Relaxed structures: Cu3Ag3Sn2

Biaxial strain was applied to Cu3Ag3Sn2 in the (001) plane. Positive strain is tensile. Indices refer to the conventional cell of the ordered crystal (Pmm2). The atoms and the rest of the lattice relaxed, so that the only stress is the imposed one.

Cu3Ag3Sn2 (Pmm2), -1% biaxial strain in the (001) plane, relaxed in PBEsol (VASP):
{"group": "Pmm2", "cell": {"a": 4.43, "b": 5.751, "c": 5.037}, "sites": [["Ag", "1c", 0.5, 0, 0.6886], ["Ag", "2h", 0.5, 0.2568, 0.158], ["Cu", "1b", 0, 0.5, 0.3244], ["Cu", "2g", 0, 0.2677, 0.8391], ["Sn", "1a", 0, 0, 0.335], ["Sn", "1d", 0.5, 0.5, 0.658]]}

Cu3Ag3Sn2 (Pmm2), +1% biaxial strain in the (001) plane, relaxed in PBEsol (VASP):
{"group": "Pmm2", "cell": {"a": 4.519, "b": 5.867, "c": 4.903}, "sites": [["Ag", "1c", 0.5, 0, 0.6847], ["Ag", "2h", 0.5, 0.2571, 0.1616], ["Cu", "1b", 0, 0.5, 0.3301], ["Cu", "2g", 0, 0.2715, 0.8373], ["Sn", "1a", 0, 0, 0.3243], ["Sn", "1d", 0.5, 0.5, 0.663]]}

Cu3Ag3Sn2 (Pmm2), +2% biaxial strain in the (001) plane, relaxed in PBEsol (VASP):
{"group": "Pmm2", "cell": {"a": 4.564, "b": 5.925, "c": 4.847}, "sites": [["Ag", "1c", 0.5, 0, 0.6833], ["Ag", "2h", 0.5, 0.257, 0.1632], ["Cu", "1b", 0, 0.5, 0.3311], ["Cu", "2g", 0, 0.2741, 0.837], ["Sn", "1a", 0, 0, 0.3202], ["Sn", "1d", 0.5, 0.5, 0.6651]]}

Cu3Ag3Sn2 (Pmm2), +2% biaxial strain in the (001) plane, other dimensions held, relaxed in PBEsol (VASP):
{"group": "Pmm2", "cell": {"a": 4.564, "b": 5.925, "c": 4.968}, "sites": [["Ag", "1c", 0.5, 0, 0.685], ["Ag", "2h", 0.5, 0.2572, 0.1603], ["Cu", "1b", 0, 0.5, 0.329], ["Cu", "2g", 0, 0.2752, 0.8401], ["Sn", "1a", 0, 0, 0.3239], ["Sn", "1d", 0.5, 0.5, 0.6614]]}
